Relaxed structures: SrPbF4

Biaxial strain was applied to SrPbF4 in the (0001) plane. Positive strain is tensile. Indices refer to the conventional cell of the ordered crystal (R-3m). On the cubic axes of the simpler crystal in which Sr and Pb aren't told apart, (0001) is of the type {111}. The atoms and the rest of the lattice relaxed, so that the only stress is the imposed one.

SrPbF4 (R-3m), -2% biaxial strain in the (0001) plane, relaxed in PBE (VASP):
{"group": "R-3m", "cell": {"a": 4.113, "c": 20.948}, "sites": [["F", "6c", 0, 0, 0.1256], ["F", "6c", 0, 0, 0.3779], ["Pb", "3a", 0, 0, 0], ["Sr", "3b", 0, 0, 0.5]]}

SrPbF4 (R-3m), -1% biaxial strain in the (0001) plane, relaxed in PBE (VASP):
{"group": "R-3m", "cell": {"a": 4.155, "c": 20.726}, "sites": [["F", "6c", 0, 0, 0.1261], ["F", "6c", 0, 0, 0.3772], ["Pb", "3a", 0, 0, 0], ["Sr", "3b", 0, 0, 0.5]]}

SrPbF4 (R-3m), +1% biaxial strain in the (0001) plane, relaxed in PBE (VASP):
{"group": "R-3m", "cell": {"a": 4.239, "c": 20.307}, "sites": [["F", "6c", 0, 0, 0.1272], ["F", "6c", 0, 0, 0.3759], ["Pb", "3a", 0, 0, 0], ["Sr", "3b", 0, 0, 0.5]]}

SrPbF4 (R-3m), +2% biaxial strain in the (0001) plane, relaxed in PBE (VASP):
{"group": "R-3m", "cell": {"a": 4.281, "c": 20.109}, "sites": [["F", "6c", 0, 0, 0.1277], ["F", "6c", 0, 0, 0.3752], ["Pb", "3a", 0, 0, 0], ["Sr", "3b", 0, 0, 0.5]]}

SrPbF4 (R-3m), +2% biaxial strain in the (0001) plane, other dimensions held, relaxed in PBE (VASP):
{"group": "R-3m", "cell": {"a": 4.281, "c": 20.514}, "sites": [["F", "6c", 0, 0, 0.1269], ["F", "6c", 0, 0, 0.3759], ["Pb", "3a", 0, 0, 0], ["Sr", "3b", 0, 0, 0.5]]}
